Relaxed structures: GaF3

In GaF3, every Ga atom was replaced by Al, In or Ir. Each began in the structure of GaF3, and the atoms and the lattice relaxed within its symmetry.

IrF3 (R-3c), relaxed in PBE (Quantum ESPRESSO):
{"group": "R-3c", "cell": {"a": 5.057, "c": 13.923}, "sites": [["F", "18e", 0, 0.3399, 0.25], ["Ir", "6b", 0, 0, 0]]}

AlF3 (R-3c), held on the lattice of GaF3, relaxed in PBEsol (VASP) (doubtful):
{"group": "R-3c", "cell": {"a": 4.969, "c": 13.147}, "sites": [["Al", "6b", 0, 0, 0], ["F", "18e", 0, 0.4462, 0.25]]}

AlF3 (R-3c), held on the lattice of GaF3, relaxed in PBE (Quantum ESPRESSO):
{"group": "R-3c", "cell": {"a": 5.114, "c": 13.268}, "sites": [["Al", "6b", 0, 0, 0], ["F", "18e", 0, 0.4872, 0.25]]}
